Relaxed structures: SiO2

In SiO2, one Si atom in 8 (site 1 of 2) was replaced by Li or Te. All runs used one cell of 24 atoms, in which the atoms and the lattice relaxed.

SiO2 (P212121), relaxed in GAM (VASP):
{"group": "P2_12_12_1", "cell": {"a": 6.998, "b": 7.098, "c": 7.098}, "sites": [["O", "4a", 0.0736, 0.1791, 0.169], ["O", "4a", 0.0742, 0.6788, 0.6696], ["O", "4a", 0.1757, 0.4188, 0.4294], ["O", "4a", 0.1766, 0.9198, 0.9286], ["Si", "4a", 0, 0.0469, 0.9997], ["Si", "4a", 0.2496, 0.2498, 0.2969]]}

Li substituting for Si (site 1 of 2) in SiO2 (P212121), 1 in 8, spin-polarized, relaxed in r2SCAN (our DFT code):
24
Lattice="-6.603 -0.0172 -0.1137 -0.1213 -0.0352 -7.1583 -0.0182 -7.239 -0.0349" pbc="T T T"
Si -3.37 -0.415 -7.136
O -1.348 -4.211 -6.95
O -2.119 -6.769 -6.697
O -6.333 -2.395 -6.063
Si -1.63 -5.443 -5.933
O -3.905 -1.334 -5.934
O -0.193 -5.752 -5.197
Si -5.154 -1.907 -5.064
O -2.745 -4.95 -4.883
O -4.598 -3.179 -4.218
O -5.724 -0.771 -4.071
Si -3.381 -4.089 -3.681
Li -0.183 -6.588 -3.528
O -1.371 -0.72 -3.32
O -2.239 -3.214 -2.956
O -3.947 -5.174 -2.621
Si -1.703 -1.868 -2.229
O -6.455 -5.922 -1.908
Si -4.957 -5.426 -1.405
O -0.405 -2.24 -1.333
O -2.863 -1.3 -1.241
O -5.26 -4.038 -0.651
O -4.441 -6.591 -0.447
Si -6.586 -3.2 -0.216

Te substituting for Si (site 1 of 2) in SiO2 (P212121), 1 in 8, relaxed in r2SCAN (our DFT code):
24
Lattice="-7.347 -0.0188 0.2506 0.2528 -0.0147 -7.2982 -0.0175 -6.6209 -0.0144" pbc="T T T"
O -2.366 -5.724 -7.003
Si -7.058 -2.931 -6.973
O -0.724 -3.827 -6.346
O -6.188 -2.041 -5.952
O -3.662 -1.111 -5.945
Si -1.611 -5.041 -5.742
O -0.565 -6.124 -5.133
Si -4.932 -1.53 -5.059
O -2.716 -4.606 -4.641
O -5.393 -0.228 -4.228
O -4.52 -2.758 -4.106
Si -3.459 -3.78 -3.458
Te -7.206 -0.446 -3.383
O -1.693 -0.366 -2.833
O -2.276 -2.99 -2.692
O -6.841 -5.527 -2.369
O -4.323 -4.603 -2.357
Si -2.054 -1.613 -1.876
Si -5.62 -4.953 -1.452
O -3.42 -1.216 -1.134
O -0.831 -1.882 -0.84
O -6.279 -3.716 -0.642
O -5.168 -6.062 -0.361
Si -3.765 -0.176 0.043

Te substituting for Si (site 1 of 2) in SiO2 (P212121), 1 in 8, relaxed in PBEsol (our DFT code) (doubtful: it relaxed to a cell whose proportions differ from the given one's by over 8%):
24
Lattice="-7.3803 -0.005 0.2247 0.2283 -0.0053 -7.2987 -0.0047 -6.6816 -0.0054" pbc="T T T"
Si -7.15 -2.907 -7.06
O -2.211 -5.944 -6.911
O -0.85 -3.771 -6.428
O -6.336 -1.953 -6.024
O -3.718 -1.207 -5.949
Si -1.588 -5.036 -5.717
Si -5.035 -1.588 -5.099
O -0.377 -5.855 -4.993
O -2.785 -4.657 -4.686
O -4.714 -2.913 -4.223
O -5.39 -0.301 -4.181
Si -3.559 -3.811 -3.527
Te -7.256 -0.407 -3.412
O -1.747 -0.304 -2.885
O -2.395 -2.921 -2.835
O -4.342 -4.64 -2.361
O -6.818 -5.717 -2.186
Si -2.104 -1.588 -1.962
Si -5.586 -5.008 -1.382
O -3.441 -1.211 -1.141
O -0.819 -1.929 -1.005
O -6.287 -3.745 -0.63
O -5.036 -6.005 -0.224
Si -3.711 -0.208 0.097

Te substituting for Si (site 1 of 2) in SiO2 (P212121), 1 in 8, relaxed in GAM (VASP):
24
Lattice="-7.3994 -0.0153 0.2477 0.25 -0.014 -7.3502 -0.0143 -6.7044 -0.0136" pbc="T T T"
O -2.397 -5.839 -6.97
Si -7.128 -3.01 -7.03
O -0.76 -3.905 -6.416
O -6.302 -2.09 -5.998
O -3.777 -1.157 -6.035
Si -1.632 -5.099 -5.753
O -0.556 -6.143 -5.12
Si -5.023 -1.594 -5.131
O -2.724 -4.643 -4.648
O -5.442 -0.297 -4.272
O -4.588 -2.84 -4.213
Si -3.496 -3.784 -3.508
Te -7.244 -0.387 -3.382
O -2.334 -2.936 -2.782
O -1.656 -0.342 -2.779
O -6.829 -5.535 -2.408
O -4.335 -4.581 -2.365
Si -2.051 -1.625 -1.887
Si -5.619 -4.982 -1.463
O -3.391 -1.218 -1.115
O -0.829 -1.998 -0.884
O -6.298 -3.794 -0.6
O -5.15 -6.127 -0.422
Si -3.79 -0.188 0.049

Te substituting for Si (site 1 of 2) in SiO2 (P212121), 1 in 8, relaxed in HSE06 (our DFT code):
24
Lattice="-7.4184 -0.0138 0.2379 0.2403 -0.017 -7.3705 -0.0131 -6.6995 -0.0163" pbc="T T T"
Si -7.149 -3.03 -7.07
O -2.405 -5.814 -6.987
O -0.731 -3.926 -6.411
O -6.29 -2.114 -6.061
O -3.785 -1.128 -6.045
Si -1.639 -5.097 -5.757
Si -5.047 -1.577 -5.169
O -0.612 -6.174 -5.107
O -2.733 -4.604 -4.668
O -5.515 -0.278 -4.342
O -4.599 -2.796 -4.22
Si -3.515 -3.758 -3.525
Te -7.278 -0.429 -3.415
O -2.359 -2.92 -2.78
O -1.636 -0.336 -2.758
O -6.824 -5.61 -2.428
O -4.367 -4.575 -2.406
Si -2.054 -1.618 -1.878
Si -5.638 -4.999 -1.496
O -3.394 -1.199 -1.11
O -0.848 -2.015 -0.869
O -6.349 -3.812 -0.658
O -5.146 -6.103 -0.425
Si -3.788 -0.165 0.052
